Relaxed structures: YPd2Al

In YPd2Al, one Al atom in 8 was replaced by Si, Ni or Cd. All runs used one cell of 32 atoms, in which the atoms and the lattice relaxed.

YPd2Al (P63/mmc), relaxed in SOGGA (VASP):
{"group": "P6_3/mmc", "cell": {"a": 4.321, "c": 8.962}, "sites": [["Al", "2a", 0, 0, 0], ["Pd", "4f", "1/3", "2/3", 0.0789], ["Y", "2d", "1/3", "2/3", 0.75]]}

YPd2Al (P63/mmc), relaxed in r2SCAN+rVV10 (our DFT code):
{"group": "P6_3/mmc", "cell": {"a": 4.334, "c": 9.102}, "sites": [["Al", "2a", 0, 0, 0], ["Pd", "4f", "1/3", "2/3", 0.0786], ["Y", "2d", "1/3", "2/3", 0.75]]}

Si substituting for Al in YPd2Al (P63/mmc), 1 in 8, relaxed in r2SCAN (our DFT code):
{"group": "P-3m1", "cell": {"a": 8.674, "c": 9.149}, "sites": [["Al", "1b", 0, 0, 0.5], ["Al", "3e", 0, 0.5, 0], ["Al", "3f", 0, 0.5, 0.5], ["Pd", "2d", "1/3", "2/3", 0.0741], ["Pd", "2d", "1/3", "2/3", 0.421], ["Pd", "6i", 0.1643, 0.3286, 0.9224], ["Pd", "6i", 0.1668, 0.3335, 0.5773], ["Si", "1a", 0, 0, 0], ["Y", "2d", "1/3", "2/3", 0.7507], ["Y", "6i", 0.1659, 0.3318, 0.2492]]}

Si substituting for Al in YPd2Al (P63/mmc), 1 in 8, relaxed in PBEsol (our DFT code):
{"group": "P-3m1", "cell": {"a": 8.633, "c": 9.017}, "sites": [["Al", "1b", 0, 0, 0.5], ["Al", "3e", 0, 0.5, 0], ["Al", "3f", 0, 0.5, 0.5], ["Pd", "2d", "1/3", "2/3", 0.0755], ["Pd", "2d", "1/3", "2/3", 0.42], ["Pd", "6i", 0.1642, 0.3285, 0.9213], ["Pd", "6i", 0.1668, 0.3336, 0.5785], ["Si", "1a", 0, 0, 0], ["Y", "2d", "1/3", "2/3", 0.7506], ["Y", "6i", 0.1659, 0.3319, 0.2493]]}

Si substituting for Al in YPd2Al (P63/mmc), 1 in 8, relaxed in SOGGA (VASP):
{"group": "P-3m1", "cell": {"a": 8.618, "c": 8.969}, "sites": [["Al", "1b", 0, 0, 0.5], ["Al", "3e", 0, 0.5, 0], ["Al", "3f", 0, 0.5, 0.5], ["Pd", "2d", "1/3", "2/3", 0.0755], ["Pd", "2d", "1/3", "2/3", 0.4202], ["Pd", "6i", 0.1641, 0.3282, 0.9215], ["Pd", "6i", 0.1668, 0.3336, 0.5784], ["Si", "1a", 0, 0, 0], ["Y", "2d", "1/3", "2/3", 0.7506], ["Y", "6i", 0.1659, 0.3319, 0.2493]]}

Si substituting for Al in YPd2Al (P63/mmc), 1 in 8, relaxed in r2SCAN+rVV10 (our DFT code):
{"group": "P-3m1", "cell": {"a": 8.649, "c": 9.099}, "sites": [["Al", "1b", 0, 0, 0.5], ["Al", "3e", 0, 0.5, 0], ["Al", "3f", 0, 0.5, 0.5], ["Pd", "2d", "1/3", "2/3", 0.0749], ["Pd", "2d", "1/3", "2/3", 0.4204], ["Pd", "6i", 0.1643, 0.3287, 0.9218], ["Pd", "6i", 0.1668, 0.3335, 0.578], ["Si", "1a", 0, 0, 0], ["Y", "2d", "1/3", "2/3", 0.7507], ["Y", "6i", 0.1659, 0.3318, 0.2492]]}

Si substituting for Al in YPd2Al (P63/mmc), 1 in 8, relaxed in HSE06 (our DFT code):
{"group": "P-3m1", "cell": {"a": 8.69, "c": 9.135}, "sites": [["Al", "1b", 0, 0, 0.5], ["Al", "3e", 0, 0.5, 0], ["Al", "3f", 0, 0.5, 0.5], ["Pd", "2d", "1/3", "2/3", 0.072], ["Pd", "2d", "1/3", "2/3", 0.4213], ["Pd", "6i", 0.1641, 0.3282, 0.9231], ["Pd", "6i", 0.1668, 0.3336, 0.5762], ["Si", "1a", 0, 0, 0], ["Y", "2d", "1/3", "2/3", 0.7503], ["Y", "6i", 0.1657, 0.3315, 0.2489]]}

Ni substituting for Al in YPd2Al (P63/mmc), 1 in 8, relaxed in r2SCAN (our DFT code):
{"group": "P-3m1", "cell": {"a": 8.681, "c": 9.116}, "sites": [["Al", "1b", 0, 0, 0.5], ["Al", "3e", 0, 0.5, 0], ["Al", "3f", 0, 0.5, 0.5], ["Ni", "1a", 0, 0, 0], ["Pd", "2d", "1/3", "2/3", 0.0809], ["Pd", "2d", "1/3", "2/3", 0.4182], ["Pd", "6i", 0.1671, 0.3342, 0.5761], ["Pd", "6i", 0.1674, 0.3348, 0.9247], ["Y", "2d", "1/3", "2/3", 0.7507], ["Y", "6i", 0.1625, 0.3249, 0.2474]]}

Ni substituting for Al in YPd2Al (P63/mmc), 1 in 8, relaxed in PBEsol (our DFT code):
{"group": "P-3m1", "cell": {"a": 8.64, "c": 8.981}, "sites": [["Al", "1b", 0, 0, 0.5], ["Al", "3e", 0, 0.5, 0], ["Al", "3f", 0, 0.5, 0.5], ["Ni", "1a", 0, 0, 0], ["Pd", "2d", "1/3", "2/3", 0.0819], ["Pd", "2d", "1/3", "2/3", 0.4171], ["Pd", "6i", 0.1671, 0.3342, 0.5773], ["Pd", "6i", 0.1673, 0.3346, 0.9236], ["Y", "2d", "1/3", "2/3", 0.7506], ["Y", "6i", 0.1623, 0.3246, 0.2473]]}

Ni substituting for Al in YPd2Al (P63/mmc), 1 in 8, relaxed in SOGGA (VASP):
{"group": "P-3m1", "cell": {"a": 8.625, "c": 8.93}, "sites": [["Al", "1b", 0, 0, 0.5], ["Al", "3e", 0, 0.5, 0], ["Al", "3f", 0, 0.5, 0.5], ["Ni", "1a", 0, 0, 0], ["Pd", "2d", "1/3", "2/3", 0.0815], ["Pd", "2d", "1/3", "2/3", 0.4172], ["Pd", "6i", 0.1671, 0.3341, 0.9237], ["Pd", "6i", 0.1671, 0.3341, 0.5773], ["Y", "2d", "1/3", "2/3", 0.7506], ["Y", "6i", 0.1624, 0.3248, 0.2475]]}

Ni substituting for Al in YPd2Al (P63/mmc), 1 in 8, relaxed in r2SCAN+rVV10 (our DFT code):
{"group": "P-3m1", "cell": {"a": 8.655, "c": 9.065}, "sites": [["Al", "1b", 0, 0, 0.5], ["Al", "3e", 0, 0.5, 0], ["Al", "3f", 0, 0.5, 0.5], ["Ni", "1a", 0, 0, 0], ["Pd", "2d", "1/3", "2/3", 0.0814], ["Pd", "2d", "1/3", "2/3", 0.4176], ["Pd", "6i", 0.1671, 0.3342, 0.5768], ["Pd", "6i", 0.1673, 0.3346, 0.924], ["Y", "2d", "1/3", "2/3", 0.7507], ["Y", "6i", 0.1625, 0.325, 0.2474]]}

Ni substituting for Al in YPd2Al (P63/mmc), 1 in 8, relaxed in HSE06 (our DFT code):
{"group": "P-3m1", "cell": {"a": 8.702, "c": 9.094}, "sites": [["Al", "1b", 0, 0, 0.5], ["Al", "3e", 0, 0.5, 0], ["Al", "3f", 0, 0.5, 0.5], ["Ni", "1a", 0, 0, 0], ["Pd", "2d", "1/3", "2/3", 0.0796], ["Pd", "2d", "1/3", "2/3", 0.4184], ["Pd", "6i", 0.167, 0.3341, 0.5748], ["Pd", "6i", 0.1681, 0.3362, 0.9247], ["Y", "2d", "1/3", "2/3", 0.75], ["Y", "6i", 0.162, 0.3239, 0.2467]]}

Cd substituting for Al in YPd2Al (P63/mmc), 1 in 8, relaxed in r2SCAN (our DFT code):
{"group": "P-3m1", "cell": {"a": 8.749, "c": 9.112}, "sites": [["Al", "1b", 0, 0, 0.5], ["Al", "3e", 0, 0.5, 0], ["Al", "3f", 0, 0.5, 0.5], ["Cd", "1a", 0, 0, 0], ["Pd", "2d", "1/3", "2/3", 0.0828], ["Pd", "2d", "1/3", "2/3", 0.4213], ["Pd", "6i", 0.1664, 0.3329, 0.578], ["Pd", "6i", 0.173, 0.346, 0.9192], ["Y", "2d", "1/3", "2/3", 0.7477], ["Y", "6i", 0.167, 0.334, 0.2505]]}

Cd substituting for Al in YPd2Al (P63/mmc), 1 in 8, relaxed in PBEsol (our DFT code):
{"group": "P-3m1", "cell": {"a": 8.709, "c": 8.973}, "sites": [["Al", "1b", 0, 0, 0.5], ["Al", "3e", 0, 0.5, 0], ["Al", "3f", 0, 0.5, 0.5], ["Cd", "1a", 0, 0, 0], ["Pd", "2d", "1/3", "2/3", 0.0829], ["Pd", "2d", "1/3", "2/3", 0.4198], ["Pd", "6i", 0.1665, 0.3329, 0.5786], ["Pd", "6i", 0.1727, 0.3454, 0.9182], ["Y", "2d", "1/3", "2/3", 0.7475], ["Y", "6i", 0.1667, 0.3334, 0.2499]]}

Cd substituting for Al in YPd2Al (P63/mmc), 1 in 8, relaxed in SOGGA (VASP):
{"group": "P-3m1", "cell": {"a": 8.697, "c": 8.922}, "sites": [["Al", "1b", 0, 0, 0.5], ["Al", "3e", 0, 0.5, 0], ["Al", "3f", 0, 0.5, 0.5], ["Cd", "1a", 0, 0, 0], ["Pd", "2d", "1/3", "2/3", 0.0824], ["Pd", "2d", "1/3", "2/3", 0.4198], ["Pd", "6i", 0.1665, 0.3329, 0.5785], ["Pd", "6i", 0.1727, 0.3453, 0.9183], ["Y", "2d", "1/3", "2/3", 0.7474], ["Y", "6i", 0.1667, 0.3334, 0.2498]]}

Cd substituting for Al in YPd2Al (P63/mmc), 1 in 8, relaxed in r2SCAN+rVV10 (our DFT code):
{"group": "P-3m1", "cell": {"a": 8.722, "c": 9.064}, "sites": [["Al", "1b", 0, 0, 0.5], ["Al", "3e", 0, 0.5, 0], ["Al", "3f", 0, 0.5, 0.5], ["Cd", "1a", 0, 0, 0], ["Pd", "2d", "1/3", "2/3", 0.083], ["Pd", "2d", "1/3", "2/3", 0.4206], ["Pd", "6i", 0.1664, 0.3329, 0.5786], ["Pd", "6i", 0.1728, 0.3456, 0.9186], ["Y", "2d", "1/3", "2/3", 0.7476], ["Y", "6i", 0.1669, 0.3337, 0.2504]]}

Cd substituting for Al in YPd2Al (P63/mmc), 1 in 8, relaxed in HSE06 (our DFT code):
{"group": "P-3m1", "cell": {"a": 8.766, "c": 9.108}, "sites": [["Al", "1b", 0, 0, 0.5], ["Al", "3e", 0, 0.5, 0], ["Al", "3f", 0, 0.5, 0.5], ["Cd", "1a", 0, 0, 0], ["Pd", "2d", "1/3", "2/3", 0.0825], ["Pd", "2d", "1/3", "2/3", 0.4223], ["Pd", "6i", 0.1664, 0.3329, 0.5772], ["Pd", "6i", 0.1733, 0.3466, 0.92], ["Y", "2d", "1/3", "2/3", 0.7475], ["Y", "6i", 0.1671, 0.3342, 0.2509]]}
